Crystal record: Na2H4O2BrI (Pmm2)

This crystal was built from Li2H4O2BrI (Pmm2) by replacing Li by Na.

r2SCAN: meta-GGA DFT (our DFT code), gave the structure
HSE06: hybrid DFT (Quantum ESPRESSO), at the r2SCAN geometry
PBEsol: plane-wave DFT (our DFT code), relaxed for itself

Computing times, on virtual CPUs of a shared AMD EPYC server
Method | k-points | One run
r2SCAN (our DFT code) | 6×4×5 | 49 s on 1 CPU
PBEsol (our DFT code) | 6×4×5 | 29 s on 1 CPU
r2SCAN+D3(BJ)-ATM (our DFT code) | 6×4×5 | 32 s on 1 CPU
rMGGAC (VASP) | 6×4×5 | not given
HSE06 (Quantum ESPRESSO) | 3×2×3 | not given
DD-PBE0 (VASP) | 3×2×3 | not given
HSE06+BSE (VASP) | 9×6×7 | not given
One run is the wall time to compute the 10-atom cell from scratch, at fixed geometry with those k-points, plus any analysis of its bands, orbitals and charges, which differs between methods. One run of DD-PBE0 (VASP) leaves out the run for its permittivity. The time of a method with +BSE in its name includes its semilocal bands and screening, but not the run whose gap it borrows.

Spin-orbit coupling is left out of the properties listed below, though the crystal holds I. The formation energy's elemental references include the Br2 molecule and the I2 molecule.

The crystal is orthorhombic, Pmm2 (No. 25), with a = 4.403 Å, b = 7.015 Å, c = 5.631 Å. Its sites are H 2e (0.172, 0, 0.378), 2f (0.173, 1/2, 0.596); Na 2g (0, 0.260, 0.005); O 1a (0, 0, 0.269), 1b (0, 1/2, 0.704); Br 1d (1/2, 1/2, 0.232); I 1c (1/2, 0, 0.749).

Property | Method and value
Band gap (eV) | r2SCAN gives 4.25, HSE06 gives 4.80, PBEsol gives 3.64
Formation energy (eV/atom) | r2SCAN gives −1.319, PBEsol gives −1.272
Volume per atom (Å³) | r2SCAN gives 17.40, PBEsol gives 17.10
Mean static permittivity | r2SCAN gives 5.2, PBEsol gives 5.7
Bulk modulus (GPa) | PBEsol gives 18
Harmonic-mean electron mass (m_e) | r2SCAN gives 0.373, PBEsol gives 0.354

In r2SCAN the gap is direct; the valence edge is mainly I p. The hybrid DD-PBE0 in the program VASP disagrees on the band gap, giving 6.45 eV. Excitons were added by the Bethe-Salpeter equation (HSE06+BSE, in VASP), on PBEsol bands moved rigidly to the gap of HSE06. In tests, such excitons' binding energies lay up to 35% above those of published calculations. The ions are held still. In a polar crystal their screening weakens the real binding, at times severalfold if it is well under 1 eV. The equation's k-mesh and limited bands can put its refractive index 5% off, or 10% near the absorption edge. HSE06's gap is often 1 to 3 eV too narrow in a wide-gap crystal, and about 1 eV in a thin film, which puts the excitons too low by as much, and an index up to 15% too high. In HSE06+BSE, the lowest direct exciton's binding energy is 0.60 eV, the lowest bright exciton's energy is 4.20 eV and the mean refractive index at 589 nm is 1.82. The binding energy counts from the smallest direct gap, and that exciton is bright.

At 0 K, r2SCAN finds no imaginary vibration at the zone centre.